Relaxed structures: Ge3Sb2SeTe5

One point defect at a time was put into Ge3Sb2SeTe5: Ge-on-Te antisite (site 1 of 5); Te vacancy (site 5 of 5). The perfect cell has 33 atoms. Its lattice was held, and the atoms relaxed.

A neutral Ge-on-Te antisite (site 1 of 5) in Ge3Sb2SeTe5 (Cm), 33-atom cell, relaxed in r2SCAN+rVV10:
33
Lattice="6.2255 3.5943 0.0023 0.0023 -7.1926 -0.0012 -2.0811 -1.2015 -21.1412" pbc="T T T"
Te 0.008 -2.41 -18.376
Te 4.165 -2.421 -18.376
Te 2.077 1.176 -18.384
Ge 2.083 -3.617 -16.954
Ge 4.151 -0.017 -16.954
Ge 0.009 -0.017 -16.945
Te 0.015 -4.813 -14.633
Te 2.085 -1.212 -14.632
Te 4.155 2.377 -14.629
Ge 0.006 -2.407 -13.183
Ge 4.156 -2.409 -13.183
Ge 2.073 -5.994 -13.072
Te 2.082 -3.604 -11.055
Te 0.002 -0.015 -11.047
Te 4.155 -0.013 -11.041
Sb 3.99 -4.859 -9.169
Sb 0.109 -4.846 -9.23
Sb 2.059 -0.995 -9.133
Ge 2.062 -5.977 -7.332
Te 0 -2.4 -7.323
Te 4.15 -2.402 -7.322
Sb 3.977 0.113 -5.486
Sb 0.116 -7.09 -5.431
Sb 2.057 -3.706 -5.372
Te -0.007 -4.801 -3.591
Te 2.08 -1.212 -3.613
Te 4.161 2.387 -3.605
Ge 2.061 -5.974 -1.455
Ge -0.006 -2.405 -1.394
Ge 4.16 -2.398 -1.392
Se 2.078 -3.575 -0.222
Se 4.193 -0.034 -0.219
Se 6.199 3.569 -0.219

A neutral Ge-on-Te antisite (site 1 of 5) in Ge3Sb2SeTe5 (Cm), 33-atom cell, relaxed in rVV10:
33
Lattice="6.3854 3.6866 -0.0027 0.0042 -7.3804 0.0014 -2.1216 -1.2249 -21.4591" pbc="T T T"
Te 0.01 -2.46 -18.774
Te 4.274 -2.471 -18.776
Te 2.132 1.221 -18.785
Ge 2.139 -3.696 -17.339
Ge 0.011 -0.003 -17.331
Ge 4.26 -0.004 -17.341
Te 0.014 -4.931 -14.912
Te 2.14 -1.239 -14.913
Te 4.264 2.446 -14.914
Ge 2.133 -6.143 -13.356
Ge 0.01 -2.462 -13.444
Ge 4.266 -2.466 -13.446
Te 2.14 -3.699 -11.187
Te 0.004 -0.016 -11.178
Te 4.271 -0.018 -11.174
Sb 0.123 -4.972 -9.347
Sb 4.118 -4.983 -9.314
Sb 2.126 -1.027 -9.264
Ge 2.13 -6.138 -7.411
Te 0.008 -2.467 -7.402
Te 4.265 -2.469 -7.404
Sb 0.136 -7.276 -5.479
Sb 4.099 0.11 -5.519
Sb 2.124 -3.8 -5.413
Te -0.001 -4.927 -3.623
Te 2.138 -1.246 -3.637
Te 4.273 2.449 -3.63
Ge 2.129 -6.135 -1.351
Ge -0.002 -2.464 -1.298
Ge 4.267 -2.465 -1.299
Se 2.135 -3.681 -0.104
Se 4.287 -0.025 -0.109
Se 6.37 3.667 -0.109

A neutral Te vacancy (site 5 of 5) in Ge3Sb2SeTe5 (Cm), 33-atom cell, relaxed in r2SCAN+rVV10:
32
Lattice="6.2255 3.5943 0.0023 0.0023 -7.1926 -0.0012 -2.0811 -1.2015 -21.1412" pbc="T T T"
Te 0.002 -2.397 -18.273
Te 4.152 -2.397 -18.272
Ge 2.077 -3.364 -16.772
Ge -0.195 -0.112 -16.776
Ge 4.35 -0.115 -16.772
Te -0.062 -4.757 -14.778
Te 2.077 -1.27 -14.775
Te 4.216 2.435 -14.777
Ge 0 -2.397 -13.254
Ge 4.152 -2.399 -13.253
Ge 2.078 -5.993 -13.18
Te 0.036 -7.172 -11.244
Te 2.076 -3.635 -11.242
Te 4.117 0.018 -11.242
Sb -0.009 -4.791 -9.384
Sb 2.074 -1.21 -9.383
Sb 4.157 2.4 -9.384
Te -0.001 -2.401 -7.353
Te 4.148 -2.4 -7.352
Te 2.07 1.194 -7.393
Sb 2.068 -3.592 -5.28
Sb -0.005 -0.003 -5.28
Sb 4.151 -0.011 -5.279
Te -0.005 -4.801 -3.51
Te 2.069 -1.204 -3.509
Te 4.144 2.391 -3.482
Ge -0.032 -2.386 -1.293
Ge 4.147 -2.435 -1.291
Ge 2.098 1.21 -1.291
Se 2.108 -3.624 -0.132
Se 4.145 0.036 -0.131
Se 6.181 3.568 -0.128

A neutral Te vacancy (site 5 of 5) in Ge3Sb2SeTe5 (Cm), 33-atom cell, relaxed in rVV10:
32
Lattice="6.3854 3.6866 -0.0027 0.0042 -7.3804 0.0014 -2.1216 -1.2249 -21.4591" pbc="T T T"
Te 0.008 -2.455 -18.69
Te 4.267 -2.459 -18.691
Ge 2.137 -3.451 -17.17
Ge -0.195 -0.112 -17.171
Ge 4.47 -0.117 -17.171
Te 4.326 2.497 -15.051
Te -0.054 -4.881 -15.046
Te 2.136 -1.3 -15.048
Ge 0.006 -2.456 -13.501
Ge 4.265 -2.461 -13.502
Ge 2.135 1.232 -13.518
Te 2.134 -3.724 -11.352
Te 0.034 0.021 -11.352
Te 4.233 0.017 -11.355
Sb -0.003 -4.914 -9.497
Sb 2.134 -1.24 -9.503
Sb 4.27 2.464 -9.506
Te 2.13 1.228 -7.487
Te 0.005 -2.459 -7.445
Te 4.261 -2.461 -7.446
Sb 0.001 -7.378 -5.326
Sb 2.126 -3.682 -5.329
Sb 4.268 -0.012 -5.332
Te 0.001 -4.919 -3.553
Te 2.13 -1.233 -3.559
Te 4.259 2.459 -3.54
Ge 4.255 -2.49 -1.202
Ge -0.021 -2.445 -1.2
Ge 2.152 1.238 -1.199
Se 2.176 -3.718 -0.02
Se 4.255 0.049 -0.021
Se 6.341 3.659 -0.023
